Relaxed structures: InMnI3

The outermost plane of I on both faces of a (110) film of InMnI3 was replaced by Cl or Br. The film has 10 atoms in its cell. They relaxed, at the in-plane lattice that an earlier step gave it.

A (110) film of InMnI3, about 8 Å thick (on the ordered crystal's own axes), spin-polarized, not the ground state, relaxed in PBEsol:
10
Lattice="5.3505 0.0101 0 -0.0701 8.5655 0 0 0 20.2893" pbc="T T F"
I 1.22 1.355 6.681
I 3.957 5.045 7.893
Mn 5.168 2.752 8.366
In 1.061 7.334 8.718
I 3.911 0.694 9.7
I 1.274 3.487 10.589
In 4.054 5.412 11.571
Mn 0.018 1.429 11.923
I 1.158 7.701 12.396
I 3.965 2.826 13.609

A (110) film of InMnI3, about 8 Å thick (on the ordered crystal's own axes), with Cl for the outermost I, spin-polarized, relaxed in PBEsol:
10
Lattice="5.3505 0.0101 0 -0.0701 8.5655 0 0 0 19.9251" pbc="T T F"
Cl 1.207 2.026 6.777
In 1.037 7.714 8.132
Mn -0.025 3.034 8.331
I 3.942 5.3 8.357
I 3.88 0.868 9.198
I 1.305 3.313 10.728
Mn 5.21 1.147 11.594
I 1.173 7.446 11.568
In 4.078 5.032 11.793
Cl 3.978 2.155 13.148

A (110) film of InMnI3, about 8 Å thick (on the ordered crystal's own axes), with Br for the outermost I, spin-polarized, relaxed in PBEsol:
10
Lattice="5.3505 0.0101 0 -0.0701 8.5655 0 0 0 19.9251" pbc="T T F"
Br 1.237 2.032 6.616
In 1.05 7.691 8.136
Mn 5.28 3.045 8.322
I 3.922 5.313 8.335
I 3.892 0.856 9.227
I 1.293 3.324 10.698
Mn 5.256 1.145 11.603
I 1.193 7.433 11.59
In 4.066 5.055 11.789
Br 3.948 2.148 13.309
